Relaxed structures: Cu2CdGeS2Te2

In Cu2CdGeS2Te2, a fraction x of the Cu atoms was replaced by Ag. Every composition used one cell of 8 atoms with 2 of these sites, and the atoms and the lattice relaxed.

Cu2CdGeS2Te2 (C2), relaxed in SOGGA (VASP):
{"group": "C2", "cell": {"a": 12.339, "b": 5.757, "c": 5.777, "beta": 116.16}, "sites": [["Cd", "2a", 0, 0.4823, 0], ["Cu", "4c", 0.2497, 0.9954, 0.3046], ["Ge", "2b", 0, 0.0414, 0.5], ["S", "4c", 0.132, 0.2433, 0.3951], ["Te", "4c", 0.145, 0.7773, 0.8733]]}

Cu2CdGeS2Te2 (C2), relaxed in LDA (SIESTA):
{"group": "C2", "cell": {"a": 12.339, "b": 5.725, "c": 5.742, "beta": 116.1}, "sites": [["Cd", "2a", 0, 0.4767, 0], ["Cu", "4c", 0.25, 0.9978, 0.3079], ["Ge", "2b", 0, 0.0417, 0.5], ["S", "4c", 0.1333, 0.2462, 0.394], ["Te", "4c", 0.1442, 0.7747, 0.8766]]}

CuAgCdGeS2Te2 (P1), relaxed in PBEsol (our DFT code):
8
Lattice="6.35 -2.9977 0.0201 6.3007 2.891 -0.0038 -2.6105 0.0005 5.3038" pbc="T T T"
Cd 6.317 -0.111 0.022
Te 4.215 1.668 0.627
Ag 2.35 -0.089 1.628
S 6.858 -1.476 2.129
Ge 5.046 -2.764 2.673
S 3.157 -1.661 3.348
Cu 7.683 -0.114 3.704
Te 5.864 1.506 4.509

CuAgCdGeS2Te2 (P1), relaxed in r2SCAN (our DFT code):
8
Lattice="6.4283 -3.0441 0.0434 6.3659 2.9095 0.0159 -2.622 0.003 5.3325" pbc="T T T"
Cd 6.388 -0.136 0.038
Te 4.291 1.688 0.651
Ag 2.381 -0.083 1.658
S 6.905 -1.508 2.18
Ge 5.12 -2.819 2.709
S 3.243 -1.715 3.375
Cu 7.774 -0.122 3.761
Te 5.925 1.521 4.542

CuAgCdGeS2Te2 (P1), relaxed in SOGGA (VASP):
8
Lattice="6.3121 -2.9898 0.019 6.2612 2.8797 -0.0059 -2.5958 0.0003 5.2825" pbc="T T T"
Cd 6.278 -0.088 0.02
Te 4.166 1.661 0.63
Ag 2.325 -0.111 1.631
S 6.819 -1.478 2.107
Ge 5.017 -2.75 2.658
S 3.142 -1.659 3.343
Cu 7.64 -0.129 3.681
Te 5.843 1.507 4.482

CuAgCdGeS2Te2 (P1), relaxed in LDA (SIESTA):
8
Lattice="6.329 -2.9709 0.043 6.2715 2.8478 0.0152 -2.5823 0.0006 5.2316" pbc="T T T"
Te 4.186 1.609 0.621
Ag 2.316 -0.099 1.674
S 6.858 -1.449 2.094
Ge 5.043 -2.736 2.647
S 3.148 -1.645 3.338
Cu 7.671 -0.13 3.666
Te 5.868 1.485 4.488
Cd 3.718 -0.11 5.26

Ag2CdGeS2Te2 (C2), relaxed in HSE06 (our DFT code):
{"group": "C2", "cell": {"a": 13.519, "b": 5.977, "c": 5.963, "beta": 114.56}, "sites": [["Ag", "4c", 0.2488, 0.9943, 0.3052], ["Cd", "2a", 0, 0.4907, 0], ["Ge", "2b", 0, 0.0351, 0.5], ["S", "4c", 0.1087, 0.239, 0.3779], ["Te", "4c", 0.1299, 0.7816, 0.8533]]}

Ag2CdGeS2Te2 (C2), relaxed in PBEsol (our DFT code):
{"group": "C2", "cell": {"a": 13.188, "b": 5.911, "c": 5.94, "beta": 115.03}, "sites": [["Ag", "4c", 0.2479, 0.9861, 0.3092], ["Cd", "2a", 0, 0.4997, 0], ["Ge", "2b", 0, 0.0392, 0.5], ["S", "4c", 0.1121, 0.2423, 0.3729], ["Te", "4c", 0.1355, 0.78, 0.8558]]}

Ag2CdGeS2Te2 (C2), relaxed in r2SCAN (our DFT code):
{"group": "C2", "cell": {"a": 13.448, "b": 5.961, "c": 5.946, "beta": 114.46}, "sites": [["Ag", "4c", 0.2484, 0.988, 0.3118], ["Cd", "2a", 0, 0.4983, 0], ["Ge", "2b", 0, 0.0371, 0.5], ["S", "4c", 0.1087, 0.24, 0.3735], ["Te", "4c", 0.1327, 0.7822, 0.8529]]}

Ag2CdGeS2Te2 (C2), relaxed in SOGGA (VASP):
{"group": "C2", "cell": {"a": 13.09, "b": 5.886, "c": 5.912, "beta": 114.97}, "sites": [["Ag", "4c", 0.2472, 0.9807, 0.3114], ["Cd", "2a", 0, 0.5063, 0], ["Ge", "2b", 0, 0.0414, 0.5], ["S", "4c", 0.1117, 0.2423, 0.3695], ["Te", "4c", 0.1373, 0.781, 0.8535]]}

Ag2CdGeS2Te2 (C2), relaxed in LDA (SIESTA):
{"group": "C2", "cell": {"a": 13.095, "b": 5.806, "c": 5.859, "beta": 114.77}, "sites": [["Ag", "4c", 0.247, 0.9779, 0.3194], ["Cd", "2a", 0, 0.51, 0], ["Ge", "2b", 0, 0.0422, 0.5], ["S", "4c", 0.1114, 0.2451, 0.3622], ["Te", "4c", 0.139, 0.7788, 0.8552]]}
